Relaxed structures: BiFe2AlO6

One point defect at a time was put into BiFe2AlO6: Al vacancy; Al-on-Fe antisite (site 1 of 2); Fe interstitial. The perfect cell has 40 atoms. Its lattice was held, and the atoms relaxed.

A neutral Al vacancy in BiFe2AlO6 (R3), 40-atom cell, spin-polarized, relaxed in PBE (VASP):
{"group": "R3", "cell": {"a": 10.513, "c": 14.128}, "sites": [["Al", "9b", 0.1549, 0.8145, 0.854], ["Bi", "3a", 0, 0, 0.9315], ["Bi", "9b", 0.1603, 0.825, 0.3328], ["Fe", "3a", 0, 0, 0.1908], ["Fe", "3a", 0, 0, 0.7065], ["Fe", "9b", 0.0094, 0.4882, 0.2174], ["Fe", "9b", 0.0217, 0.5003, 0.7311], ["O", "9b", 0.0057, 0.7786, 0.9444], ["O", "9b", 0.0061, 0.1586, 0.8105], ["O", "9b", 0.0114, 0.3854, 0.6151], ["O", "9b", 0.0129, 0.2153, 0.4501], ["O", "9b", 0.0165, 0.6745, 0.1221], ["O", "9b", 0.0815, 0.9052, 0.6332], ["O", "9b", 0.1546, 0.1393, 0.2615], ["O", "9b", 0.1636, 0.0208, 0.1171]]}
